Relaxed structures: MgGeO3

In MgGeO3, every Ge atom was replaced by Si or Ti. Each began in the structure of MgGeO3, and the atoms and the lattice relaxed within its symmetry.

MgGeO3 (R-3), relaxed in PBEsol (VASP):
{"group": "R-3", "cell": {"a": 4.962, "c": 13.759}, "sites": [["Ge", "6c", 0, 0, 0.1533], ["Mg", "6c", 0, 0, 0.3587], ["O", "18f", 0.0185, 0.6419, 0.4222]]}

MgSiO3 (R-3), held on the lattice of MgGeO3, relaxed in PBEsol (VASP):
{"group": "R-3", "cell": {"a": 4.962, "c": 13.759}, "sites": [["Mg", "6c", 0, 0, 0.3638], ["O", "18f", 0.0127, 0.6276, 0.4271], ["Si", "6c", 0, 0, 0.1582]]}
